Relaxed structures: Mg3La4Y

In Mg3La4Y, one La atom in 16 (13-fold site) was replaced by Sr, Ba or Nd. All runs used one cell of 32 atoms, in which the atoms and the lattice relaxed.

Sr substituting for La (13-fold site) in Mg3La4Y (P4/mmm), 1 in 16, relaxed in r2SCAN:
{"group": "I4mm", "cell": {"a": 7.926, "c": 33.56}, "sites": [["La", "2a", 0, 0, 0.0674], ["La", "2a", 0, 0, 0.1932], ["La", "2a", 0, 0, 0.3058], ["La", "2a", 0, 0, 0.4308], ["La", "2a", 0, 0, 0.5768], ["La", "2a", 0, 0, 0.6876], ["La", "2a", 0, 0, 0.8106], ["La", "4b", 0, 0.5, 0.0708], ["La", "4b", 0, 0.5, 0.1903], ["La", "4b", 0, 0.5, 0.3085], ["La", "4b", 0, 0.5, 0.4293], ["Mg", "8c", 0.2394, 0.2394, 0.1301], ["Mg", "8c", 0.2417, 0.2417, 0.3687], ["Mg", "8c", 0.243, 0.243, 0.7494], ["Sr", "2a", 0, 0, 0.9282], ["Y", "8c", 0.2404, 0.2404, 0.5023]]}

Sr substituting for La (13-fold site) in Mg3La4Y (P4/mmm), 1 in 16, relaxed in PBEsol:
{"group": "I4mm", "cell": {"a": 7.74, "c": 33.225}, "sites": [["La", "2a", 0, 0, 0.066], ["La", "2a", 0, 0, 0.1926], ["La", "2a", 0, 0, 0.3079], ["La", "2a", 0, 0, 0.4282], ["La", "2a", 0, 0, 0.5761], ["La", "2a", 0, 0, 0.6881], ["La", "2a", 0, 0, 0.8094], ["La", "4b", 0, 0.5, 0.0702], ["La", "4b", 0, 0.5, 0.1904], ["La", "4b", 0, 0.5, 0.3088], ["La", "4b", 0, 0.5, 0.43], ["Mg", "8c", 0.2396, 0.2396, 0.1298], ["Mg", "8c", 0.2461, 0.2461, 0.7495], ["Mg", "8c", 0.2488, 0.2488, 0.3691], ["Sr", "2a", 0, 0, 0.9316], ["Y", "8c", 0.234, 0.234, 0.5018]]}

Ba substituting for La (13-fold site) in Mg3La4Y (P4/mmm), 1 in 16, relaxed in r2SCAN:
{"group": "I4mm", "cell": {"a": 7.951, "c": 33.524}, "sites": [["Ba", "2a", 0, 0, 0.9291], ["La", "2a", 0, 0, 0.0695], ["La", "2a", 0, 0, 0.1928], ["La", "2a", 0, 0, 0.305], ["La", "2a", 0, 0, 0.4308], ["La", "2a", 0, 0, 0.5755], ["La", "2a", 0, 0, 0.6884], ["La", "2a", 0, 0, 0.811], ["La", "4b", 0, 0.5, 0.0712], ["La", "4b", 0, 0.5, 0.1903], ["La", "4b", 0, 0.5, 0.3083], ["La", "4b", 0, 0.5, 0.4285], ["Mg", "8c", 0.2389, 0.2389, 0.3678], ["Mg", "8c", 0.2426, 0.2426, 0.1302], ["Mg", "8c", 0.2431, 0.2431, 0.7494], ["Y", "8c", 0.2402, 0.2402, 0.503]]}

Ba substituting for La (13-fold site) in Mg3La4Y (P4/mmm), 1 in 16, relaxed in PBEsol:
{"group": "I4mm", "cell": {"a": 7.76, "c": 33.188}, "sites": [["Ba", "2a", 0, 0, 0.9331], ["La", "2a", 0, 0, 0.0678], ["La", "2a", 0, 0, 0.1921], ["La", "2a", 0, 0, 0.3077], ["La", "2a", 0, 0, 0.4277], ["La", "2a", 0, 0, 0.5754], ["La", "2a", 0, 0, 0.6888], ["La", "2a", 0, 0, 0.8089], ["La", "4b", 0, 0.5, 0.0707], ["La", "4b", 0, 0.5, 0.1905], ["La", "4b", 0, 0.5, 0.3085], ["La", "4b", 0, 0.5, 0.4293], ["Mg", "8c", 0.2422, 0.2422, 0.13], ["Mg", "8c", 0.2472, 0.2472, 0.7495], ["Mg", "8c", 0.2486, 0.2486, 0.3684], ["Y", "8c", 0.2337, 0.2337, 0.5022]]}
